Relaxed structures: La2O3

Films of La2O3 with (0001) faces were cut to different thicknesses. Each has the bulk's composition, and bare surfaces. The in-plane lattice was held at the bulk's, and all atoms relaxed.

La2O3 (R-3c), relaxed in HSE06:
{"group": "R-3c", "cell": {"a": 6.22, "c": 15.724}, "sites": [["La", "12c", 0, 0, 0.1383], ["O", "18e", 0, 0.2868, 0.75]]}

La2O3 (R-3c), relaxed in r2SCAN+D4:
{"group": "R-3c", "cell": {"a": 6.242, "c": 15.535}, "sites": [["La", "12c", 0, 0, 0.137], ["O", "18e", 0, 0.2853, 0.25]]}

The (0001) surface of La2O3 (R-3c), 5.1 Å film, relaxed in HSE06:
10
Lattice="6.2194 0 0 -3.1097 5.3862 0 0 0 17.2289" pbc="T T F"
La 0 3.591 6.63
O -1.025 1.816 7.371
O 2.049 3.591 7.371
O -1.025 5.365 7.371
La 0 0 8.614
La 3.11 1.795 8.614
O 1.025 1.816 9.858
O -2.049 3.591 9.858
O 1.025 5.365 9.858
La 0 3.591 10.599

The (0001) surface of La2O3 (R-3c), 5.1 Å film, relaxed in PBEsol:
10
Lattice="6.2052 0 0 -3.1026 5.3739 0 0 0 17.2289" pbc="T T F"
La 0 3.583 6.65
O -1.024 1.809 7.388
O 2.047 3.583 7.388
O -1.024 5.356 7.388
La 0 0 8.614
La 3.103 1.791 8.615
O 1.024 1.809 9.841
O -2.047 3.583 9.841
O 1.024 5.356 9.841
La 0 3.583 10.579

The (0001) surface of La2O3 (R-3c), 5.1 Å film, relaxed in r2SCAN:
10
Lattice="6.2511 0 0 -3.1256 5.4136 0 0 0 17.2289" pbc="T T F"
La 0 3.609 6.633
O -1.03 1.825 7.375
O 2.06 3.609 7.375
O -1.03 5.393 7.375
La 0 0 8.614
La 3.126 1.805 8.614
O 1.03 1.825 9.854
O -2.06 3.609 9.854
O 1.03 5.393 9.854
La 0 3.609 10.596

The (0001) surface of La2O3 (R-3c), 5.1 Å film, relaxed in r2SCAN+D4:
10
Lattice="6.2418 0 0 -3.1209 5.4055 0 0 0 17.2289" pbc="T T F"
La 0 3.604 6.629
O -1.029 1.822 7.374
O 2.058 3.604 7.374
O -1.029 5.386 7.374
La 0 0 8.614
La 3.121 1.802 8.614
O 1.029 1.822 9.855
O -2.058 3.604 9.855
O 1.029 5.386 9.855
La 0 3.604 10.6

The (0001) surface of La2O3 (R-3c), 7.7 Å film, relaxed in HSE06:
15
Lattice="6.2194 0 0 -3.1097 5.3862 0 0 0 19.799" pbc="T T F"
La 0 3.591 6.659
O 2.174 0.054 7.322
O 5.086 1.856 7.322
O 2.069 3.476 7.322
La 0 0 8.214
La 3.11 1.795 8.826
O 4.372 0 9.9
O 0.924 1.6 9.9
O -2.186 3.786 9.9
La 0 3.591 10.973
La 0 0 11.585
O -1.041 1.91 12.477
O 1.976 3.53 12.477
O -0.935 5.333 12.477
La 3.11 1.795 13.14

The (0001) surface of La2O3 (R-3c), 7.7 Å film, relaxed in PBEsol:
15
Lattice="6.2052 0 0 -3.1026 5.3739 0 0 0 19.799" pbc="T T F"
La 0 3.583 6.712
O 2.181 0.065 7.365
O 5.059 1.856 7.365
O 2.068 3.453 7.365
La 0 0 8.226
La 3.103 1.791 8.851
O 4.376 0 9.9
O 0.915 1.585 9.9
O -2.188 3.789 9.9
La 0 3.583 10.948
La 0 0 11.573
O -1.034 1.921 12.434
O 1.956 3.518 12.434
O -0.922 5.309 12.434
La 3.103 1.791 13.087

The (0001) surface of La2O3 (R-3c), 7.7 Å film, relaxed in r2SCAN:
15
Lattice="6.2511 0 0 -3.1256 5.4136 0 0 0 19.799" pbc="T T F"
La 0 3.609 6.68
O 2.19 0.061 7.332
O 5.103 1.866 7.332
O 2.084 3.487 7.332
La 0 0 8.211
La 3.126 1.805 8.833
O 4.398 0 9.9
O 0.927 1.605 9.9
O -2.199 3.809 9.9
La 0 3.609 10.966
La 0 0 11.588
O -1.042 1.927 12.467
O 1.978 3.548 12.467
O -0.936 5.352 12.467
La 3.126 1.805 13.119

The (0001) surface of La2O3 (R-3c), 7.7 Å film, relaxed in r2SCAN+D4:
15
Lattice="6.2418 0 0 -3.1209 5.4055 0 0 0 19.799" pbc="T T F"
La 0 3.604 6.68
O 2.188 0.061 7.337
O 5.094 1.864 7.337
O 2.08 3.48 7.337
La 0 0 8.213
La 3.121 1.802 8.839
O 4.393 0 9.9
O 0.925 1.601 9.9
O -2.196 3.804 9.9
La 0 3.604 10.96
La 0 0 11.586
O -1.041 1.926 12.462
O 1.974 3.541 12.462
O -0.933 5.344 12.462
La 3.121 1.802 13.119

The (0001) surface of La2O3 (R-3c), 10.3 Å film, relaxed in HSE06:
20
Lattice="6.2194 0 0 -3.1097 5.3862 0 0 0 22.3691" pbc="T T F"
La 0 3.591 6.543
O 2.212 0.004 7.345
O 5.11 1.913 7.345
O 2.008 3.468 7.345
La 0 0 8.231
La 3.11 1.795 8.853
O 4.422 0.05 9.89
O 0.942 1.531 9.89
O 3.965 3.805 9.89
La 0 3.591 10.685
La 0 0 11.684
O -0.942 2.059 12.479
O 1.797 3.541 12.479
O -0.855 5.172 12.479
La 3.11 1.795 13.516
La 0 3.591 14.138
O 4.212 0.122 15.024
O 1.11 1.677 15.024
O 4.008 3.586 15.024
La 0 0 15.826

The (0001) surface of La2O3 (R-3c), 10.3 Å film, relaxed in PBEsol:
20
Lattice="6.2052 0 0 -3.1026 5.3739 0 0 0 22.3691" pbc="T T F"
La 0 3.583 6.607
O -1.112 1.934 7.449
O 1.983 3.444 7.449
O -0.872 5.369 7.449
La 0 0 8.29
La 3.103 1.791 8.935
O 4.438 0.069 9.941
O 0.944 1.496 9.941
O 3.926 3.809 9.941
La 0 3.583 10.654
La 0 0 11.715
O -0.944 2.087 12.429
O 1.767 3.513 12.429
O -0.823 5.147 12.429
La 3.103 1.791 13.434
La 0 3.583 14.079
O 4.222 0.138 14.92
O 1.112 1.649 14.92
O 3.975 3.587 14.92
La 0 0 15.762

The (0001) surface of La2O3 (R-3c), 10.3 Å film, relaxed in r2SCAN:
20
Lattice="6.2511 0 0 -3.1256 5.4136 0 0 0 22.3691" pbc="T T F"
La 0 3.609 6.555
O -1.116 1.941 7.389
O 2.003 3.477 7.389
O -0.887 5.409 7.389
La 0 0 8.253
La 3.126 1.805 8.892
O 4.459 0.062 9.914
O 0.95 1.521 9.914
O 3.968 3.83 9.914
La 0 3.609 10.657
La 0 0 11.713
O -0.95 2.088 12.455
O 1.792 3.547 12.455
O -0.842 5.192 12.455
La 3.126 1.805 13.477
La 0 3.609 14.116
O 4.248 0.132 14.98
O 1.116 1.669 14.98
O 4.013 3.613 14.98
La 0 0 15.814

The (0001) surface of La2O3 (R-3c), 10.3 Å film, relaxed in r2SCAN+D4:
20
Lattice="6.2418 0 0 -3.1209 5.4055 0 0 0 22.3691" pbc="T T F"
La 0 3.604 6.565
O -1.114 1.941 7.406
O 1.997 3.47 7.406
O -0.883 5.4 7.406
La 0 0 8.264
La 3.121 1.802 8.912
O 4.456 0.066 9.924
O 0.95 1.514 9.924
O 3.957 3.826 9.924
La 0 3.604 10.651
La 0 0 11.718
O -0.95 2.09 12.445
O 1.786 3.538 12.445
O -0.836 5.184 12.445
La 3.121 1.802 13.458
La 0 3.604 14.105
O 4.245 0.134 14.963
O 1.114 1.662 14.963
O 4.003 3.61 14.963
La 0 0 15.804
